Relaxed structures: AgCu2Au

Superlattices of AgCu2Au and AgCu2Sn were built with (0001) interfaces. Each has n planes of Au and then n of Sn, and n was varied. Indices refer to the conventional cell of the ordered crystal (P3m1). Each stands free: its atoms and lattice relaxed, so the two kinds of layer share one in-plane lattice. The two pure crystals are given unstrained, in the same structure.

AgCu2Au (P3m1), relaxed in PBEsol (GPAW):
{"group": "P3m1", "cell": {"a": 2.769, "c": 8.755}, "sites": [["Ag", "1b", "1/3", "2/3", 0.2324], ["Au", "1a", 0, 0, 0.5159], ["Cu", "1a", 0, 0, 0.9848], ["Cu", "1c", "2/3", "1/3", 0.7669]]}

Ag2Cu4SnAu (P3m1), 2 + 2 superlattice, unstable to distortion according to a learned potential, relaxed in PBEsol (GPAW):
{"group": "P3m1", "cell": {"a": 2.875, "c": 34.445}, "sites": [["Ag", "1b", "1/3", "2/3", 0.051], ["Ag", "1b", "1/3", "2/3", 0.307], ["Ag", "1b", "1/3", "2/3", 0.5628], ["Ag", "1b", "1/3", "2/3", 0.8066], ["Au", "1a", 0, 0, 0.632], ["Au", "1a", 0, 0, 0.8757], ["Cu", "1a", 0, 0, 0.2461], ["Cu", "1a", 0, 0, 0.502], ["Cu", "1a", 0, 0, 0.746], ["Cu", "1a", 0, 0, 0.9901], ["Cu", "1c", "2/3", "1/3", 0.1926], ["Cu", "1c", "2/3", "1/3", 0.4485], ["Cu", "1c", "2/3", "1/3", 0.6929], ["Cu", "1c", "2/3", "1/3", 0.9368], ["Sn", "1a", 0, 0, 0.1269], ["Sn", "1a", 0, 0, 0.3829]]}

AgCu2Sn (P3m1), unstable to distortion according to a learned potential, relaxed in PBEsol (GPAW):
{"group": "P3m1", "cell": {"a": 3.0, "c": 8.388}, "sites": [["Ag", "1b", "1/3", "2/3", 0.2236], ["Cu", "1a", 0, 0, 0.9834], ["Cu", "1c", "2/3", "1/3", 0.7742], ["Sn", "1a", 0, 0, 0.5188]]}
